Relaxed structures: GeSb2SeTe3

Biaxial strain was applied to a sheet of GeSb2SeTe3 in its plane. Positive strain is tensile. Only the atoms relaxed in the strained cells.

A sheet of GeSb2SeTe3, relaxed in PBEsol (VASP):
7
Lattice="4.1268 0 0 -2.0634 3.5739 0 0 0 23.9671" pbc="T T F"
Se 0 0 6.582
Ge 2.063 1.191 7.732
Te 0 2.383 9.819
Sb 0 0 11.603
Te 2.063 1.191 13.645
Sb 0 2.383 15.667
Te 0 0 17.427

A sheet of GeSb2SeTe3, relaxed in r2SCAN (GPAW):
7
Lattice="4.1695 0 0 -2.0848 3.6109 0 0 0 23.9671" pbc="T T F"
Se 0 0 6.473
Ge 2.085 1.204 7.611
Te 0 2.407 9.87
Sb 0 0 11.63
Te 2.085 1.204 13.689
Sb 0 2.407 15.728
Te 0 0 17.472

A sheet of GeSb2SeTe3, relaxed in optB88-vdW (CP2K):
7
Lattice="4.2482 0 0 -2.1241 3.6791 0 0 0 23.9671" pbc="T T F"
Se 0 0 6.276
Ge 2.124 1.226 7.45
Te 0 2.453 9.867
Sb 0 0 11.658
Te 2.124 1.226 13.755
Sb 0 2.453 15.842
Te 0 0 17.625

A sheet of GeSb2SeTe3, +1% biaxial strain in its plane, relaxed in PBEsol (VASP):
7
Lattice="4.1673 0 0 -2.0837 3.609 0 0 0 23.9671" pbc="T T F"
Se 0 0 6.628
Ge 2.084 1.203 7.757
Te 0 2.406 9.84
Sb 0 0 11.605
Te 2.084 1.203 13.631
Sb 0 2.406 15.635
Te 0 0 17.377

A sheet of GeSb2SeTe3, +1% biaxial strain in its plane, relaxed in optB88-vdW (CP2K):
7
Lattice="4.2914 0 0 -2.1457 3.7164 0 0 0 23.9671" pbc="T T F"
Se 0 0 6.329
Ge 2.146 1.239 7.481
Te 0 2.478 9.885
Sb 0 0 11.658
Te 2.146 1.239 13.738
Sb 0 2.478 15.807
Te 0 0 17.574

A sheet of GeSb2SeTe3, +2% biaxial strain in its plane, relaxed in PBEsol (VASP):
7
Lattice="4.2086 0 0 -2.1043 3.6447 0 0 0 23.9671" pbc="T T F"
Se 0 0 6.675
Ge 2.104 1.215 7.783
Te 0 2.43 9.863
Sb 0 0 11.608
Te 2.104 1.215 13.617
Sb 0 2.43 15.601
Te 0 0 17.327

A sheet of GeSb2SeTe3, +2% biaxial strain in its plane, relaxed in optB88-vdW (CP2K):
7
Lattice="4.3339 0 0 -2.1669 3.7532 0 0 0 23.9671" pbc="T T F"
Se 0 0 6.382
Ge 2.167 1.251 7.511
Te 0 2.502 9.903
Sb 0 0 11.659
Te 2.167 1.251 13.721
Sb 0 2.502 15.774
Te 0 0 17.524

A sheet of GeSb2SeTe3, +4% biaxial strain in its plane, relaxed in PBEsol (VASP):
7
Lattice="4.2911 0 0 -2.1456 3.7162 0 0 0 23.9671" pbc="T T F"
Se 0 0 6.775
Ge 2.146 1.239 7.835
Te 0 2.477 9.906
Sb 0 0 11.613
Te 2.146 1.239 13.587
Sb 0 2.477 15.533
Te 0 0 17.224

A sheet of GeSb2SeTe3, +4% biaxial strain in its plane, relaxed in r2SCAN (GPAW):
7
Lattice="4.336 0 0 -2.168 3.7551 0 0 0 23.9671" pbc="T T F"
Se 0 0 6.653
Ge 2.168 1.252 7.7
Te 0 2.503 9.954
Sb 0 0 11.642
Te 2.168 1.252 13.635
Sb 0 2.503 15.605
Te 0 0 17.284

A sheet of GeSb2SeTe3, +4% biaxial strain in its plane, relaxed in optB88-vdW (CP2K):
7
Lattice="4.4189 0 0 -2.2094 3.8268 0 0 0 23.9671" pbc="T T F"
Se 0 0 6.49
Ge 2.209 1.276 7.567
Te 0 2.551 9.938
Sb 0 0 11.66
Te 2.209 1.276 13.689
Sb 0 2.551 15.707
Te 0 0 17.423
